Crystal record: LaY2AlO6 (R3)

The starting structure is that of Y2O3 (R-3c), with 1/4 of the Y replaced by Al and 1/4 of the Y replaced by La in one ordered arrangement.

VASP relaxed the cell in r2SCAN, with PBE PAW potentials (O, Al, Y_sv, La), a 520 eV cutoff, Gaussian smearing of 0.02 eV. A copy was also relaxed with PBEsol (VASP) and the machine-learned potential MACE-MPA-0+D3(BJ).

Computing times, on virtual CPUs of a shared server
Method | k-points | One run
r2SCAN (VASP) | 6×6×6 | not given
r2SCAN (GPAW) | 6×6×6 | 19 min on 8 CPUs
PBEsol (VASP) | 6×6×6 | not given
revTPSS (VASP) | 6×6×6 | not given
PBE0@PBE (GPAW) | 3×3×3 | 2.1 min on 4 CPUs
MACE-MPA-0+D3(BJ) | n/a | under 1 s on 1 CPU
One run is the wall time to compute the 10-atom cell from scratch, at fixed geometry with those k-points, plus any analysis of its bands, orbitals and charges, which differs between methods.

Property | Method and value
Formation energy (eV/atom) | r2SCAN gives −3.574, PBEsol gives −3.352, MACE-MPA-0+D3(BJ) gives −3.470
Mean static permittivity | PBEsol gives 20.1
Bulk modulus (GPa) | PBEsol gives 148, MACE-MPA-0+D3(BJ) gives 144
Mean electronic permittivity | PBEsol gives 4.32
Shear modulus (GPa) | PBEsol gives 55, MACE-MPA-0+D3(BJ) gives 54

At 0 K, PBEsol finds no imaginary vibration at the zone centre, though MACE-MPA-0+D3(BJ) finds it unstable, with imaginary vibration in a supercell of 80 atoms (down to 36i cm⁻¹).

data_LaY2AlO6
_symmetry_space_group_name_H-M 'R3'
_symmetry_Int_Tables_number 146
_cell_length_a 5.637
_cell_length_b 5.637
_cell_length_c 14.763
_cell_angle_alpha 90
_cell_angle_beta 90
_cell_angle_gamma 120
loop_
_atom_site_label
_atom_site_fract_x
_atom_site_fract_y
_atom_site_fract_z
O1 0.3046 0.3481 0.2562
O2 0.4069 0.0587 0.0768
Al1 0 0 0.6534
Y1 0 0 0.353
Y2 0 0 0.8653
La1 0 0 0.1294

La has 6 O at 2.28 to 2.63 Å; Y has 6 O at 2.20 to 2.35 Å; Al has 6 O at 1.96 to 2.01 Å.